Computed properties of Ba3PbS4 (P4/mmm)

This crystal was modelled from Ba3SnS4 (P4/mmm) by replacing Sn by Pb.

The geometry is from r2SCAN (VASP, 520 eV cutoff) under symmetry constraints. Single-point runs followed with the hybrid HSE06 (PySCF). Values from PBEsol (Quantum ESPRESSO) follow a separate relaxation.

Computing times, on virtual CPUs of a shared Intel Xeon server
Method | k-points | One run
r2SCAN (VASP) | 6×6×2 | not given
r2SCAN (GPAW) | 6×6×2 | 3.7 min on 4 CPUs
PBEsol (Quantum ESPRESSO) | 6×6×2 | not given
mBJ (VASP) | 6×6×2 | not given
DD-PBE0 (VASP) | 4×4×1 | not given
HSE06 (PySCF) | 4×4×1 | not given
One run is the wall time to compute the 8-atom cell from scratch, at fixed geometry with those k-points, plus any analysis of its bands, orbitals and charges, which differs between methods. One run of DD-PBE0 (VASP) leaves out the run for its permittivity.

A machine-learned potential finds that this structure, once disturbed, distorts and gains at least 11 meV per atom. Spin-orbit coupling is left out of the properties listed below, though the crystal holds Pb. The formation energy's elemental references include the S8 molecule.

Property | r2SCAN | HSE06 | PBEsol
Band gap (eV) | 1.89 | 2.12 | 1.50
Formation energy (eV/atom) | −1.978 | n/a | −1.728
Volume per atom (Å³) | 31.54 | n/a | 30.45
Harmonic-mean electron mass (m_e) | 0.267 | n/a | 0.240
Harmonic-mean hole mass (m_e) | 0.35 | n/a | 0.31

In r2SCAN the gap is direct; the valence edge is mainly S p and Pb s; the conduction edge is mainly Pb p.

At 0 K, the machine-learned potential PET-OMat-S finds it unstable, with imaginary vibration at the zone centre (down to 95i cm⁻¹).

The crystal is tetragonal (P4/mmm). Its primitive cell in POSCAR format:
Ba3PbS4
1.0
4.4713 0 0
0 4.4713 0
0 0 12.6226
S Pb Ba
4 1 3
Direct
0.5 0.5 0
0.5 0.5 0.5
0 0 0.2575
0 0 0.7425
0 0 0.5
0 0 0
0.5 0.5 0.2568
0.5 0.5 0.7432

Ba has 6 S at 3.07 to 3.25 Å; Pb has 6 S at 3.06 to 3.16 Å.